Relaxed structures: TaVO5

Hydrostatic pressure was applied to TaVO5. The atoms and the lattice relaxed at each pressure.

TaVO5 (P2/m), unstable to distortion according to a learned potential, relaxed in r2SCAN (VASP):
{"group": "P2/m", "cell": {"a": 3.824, "b": 3.683, "c": 12.597, "beta": 95.97}, "sites": [["O", "1c", 0, 0, 0.5], ["O", "1d", 0.5, 0, 0], ["O", "2m", 0.0209, 0, 0.1741], ["O", "2m", 0.4254, 0, 0.6968], ["O", "2n", 0.1726, 0.5, 0.3622], ["O", "2n", 0.4839, 0.5, 0.8548], ["Ta", "2m", 0.0638, 0, 0.3516], ["V", "2m", 0.4271, 0, 0.8589]]}

TaVO5 (P2/m), unstable to distortion according to a learned potential, relaxed in vdW-DF-cx (SIESTA):
{"group": "P2/m", "cell": {"a": 3.824, "b": 3.666, "c": 12.609, "beta": 97.03}, "sites": [["O", "1c", 0, 0, 0.5], ["O", "1d", 0.5, 0, 0], ["O", "2m", 0.0294, 0, 0.1761], ["O", "2m", 0.4121, 0, 0.6965], ["O", "2n", 0.2023, 0.5, 0.3678], ["O", "2n", 0.4826, 0.5, 0.8542], ["Ta", "2m", 0.0794, 0, 0.3531], ["V", "2m", 0.4227, 0, 0.8581]]}

TaVO5 (P2/m), at 2.5 GPa, relaxed in r2SCAN (VASP):
{"group": "P2/m", "cell": {"a": 3.781, "b": 3.65, "c": 12.565, "beta": 97.35}, "sites": [["O", "1c", 0, 0, 0.5], ["O", "1d", 0.5, 0, 0], ["O", "2m", 0.0372, 0, 0.1762], ["O", "2m", 0.4023, 0, 0.6973], ["O", "2n", 0.2178, 0.5, 0.3712], ["O", "2n", 0.4769, 0.5, 0.8549], ["Ta", "2m", 0.0932, 0, 0.3543], ["V", "2m", 0.4199, 0, 0.8584]]}

TaVO5 (P2/m), at 2.5 GPa, relaxed in PBEsol (VASP):
{"group": "P2/m", "cell": {"a": 3.777, "b": 3.641, "c": 12.522, "beta": 97.39}, "sites": [["O", "1c", 0, 0, 0.5], ["O", "1d", 0.5, 0, 0], ["O", "2m", 0.0398, 0, 0.1766], ["O", "2m", 0.4009, 0, 0.6972], ["O", "2n", 0.2245, 0.5, 0.3727], ["O", "2n", 0.4756, 0.5, 0.8551], ["Ta", "2m", 0.0962, 0, 0.3541], ["V", "2m", 0.4184, 0, 0.858]]}

TaVO5 (P2/m), at 2.5 GPa, relaxed in vdW-DF-cx (SIESTA):
{"group": "P2/m", "cell": {"a": 3.78, "b": 3.633, "c": 12.563, "beta": 98.14}, "sites": [["O", "1c", 0, 0, 0.5], ["O", "1d", 0.5, 0, 0], ["O", "2m", 0.0472, 0, 0.1781], ["O", "2m", 0.3896, 0, 0.6968], ["O", "2n", 0.2446, 0.5, 0.3764], ["O", "2n", 0.4732, 0.5, 0.8542], ["Ta", "2m", 0.1082, 0, 0.3558], ["V", "2m", 0.4138, 0, 0.8576]]}

TaVO5 (P2/m), at 5 GPa, relaxed in r2SCAN (VASP):
{"group": "P2/m", "cell": {"a": 3.744, "b": 3.623, "c": 12.53, "beta": 98.27}, "sites": [["O", "1c", 0, 0, 0.5], ["O", "1d", 0.5, 0, 0], ["O", "2m", 0.0484, 0, 0.1778], ["O", "2m", 0.3866, 0, 0.6974], ["O", "2n", 0.2492, 0.5, 0.3777], ["O", "2n", 0.4732, 0.5, 0.855], ["Ta", "2m", 0.1139, 0, 0.3565], ["V", "2m", 0.416, 0, 0.858]]}

TaVO5 (P2/m), at 5 GPa, relaxed in PBEsol (VASP):
{"group": "P2/m", "cell": {"a": 3.74, "b": 3.612, "c": 12.494, "beta": 98.38}, "sites": [["O", "1c", 0, 0, 0.5], ["O", "1d", 0.5, 0, 0], ["O", "2m", 0.05, 0, 0.1784], ["O", "2m", 0.3856, 0, 0.6973], ["O", "2n", 0.2558, 0.5, 0.3792], ["O", "2n", 0.474, 0.5, 0.8552], ["Ta", "2m", 0.1168, 0, 0.3565], ["V", "2m", 0.4155, 0, 0.8576]]}

TaVO5 (P2/m), at 5 GPa, relaxed in vdW-DF-cx (SIESTA):
{"group": "P2/m", "cell": {"a": 3.743, "b": 3.607, "c": 12.508, "beta": 98.11}, "sites": [["O", "1d", 0.5, 0, 0], ["O", "1g", 0.5, 0, 0.5], ["O", "2m", 0.1263, 0, 0.1799], ["O", "2m", 0.3189, 0, 0.6968], ["O", "2n", 0.1112, 0.5, 0.3822], ["O", "2n", 0.3787, 0.5, 0.8544], ["Ta", "2m", 0.2327, 0, 0.358], ["V", "2m", 0.4427, 0, 0.8572]]}

TaVO5 (P2/m), at 10 GPa, relaxed in r2SCAN (VASP):
{"group": "P2/m", "cell": {"a": 3.685, "b": 3.581, "c": 12.404, "beta": 97.09}, "sites": [["O", "1d", 0.5, 0, 0], ["O", "1g", 0.5, 0, 0.5], ["O", "2m", 0.1282, 0, 0.1807], ["O", "2m", 0.3246, 0, 0.6975], ["O", "2n", 0.099, 0.5, 0.3859], ["O", "2n", 0.3701, 0.5, 0.8558], ["Ta", "2m", 0.2228, 0, 0.3597], ["V", "2m", 0.433, 0, 0.8575]]}

TaVO5 (P2/m), at 10 GPa, relaxed in vdW-DF-cx (SIESTA):
{"group": "P2/m", "cell": {"a": 3.668, "b": 3.51, "c": 12.108, "beta": 90.18}, "sites": [["O", "1d", 0.5, 0, 0], ["O", "1g", 0.5, 0, 0.5], ["O", "2m", 0.2243, 0, 0.1866], ["O", "2m", 0.2813, 0, 0.7027], ["O", "2n", 0.0898, 0.5, 0.3929], ["O", "2n", 0.2145, 0.5, 0.8759], ["Ta", "2m", 0.2426, 0, 0.3609], ["V", "2m", 0.3175, 0, 0.8642]]}
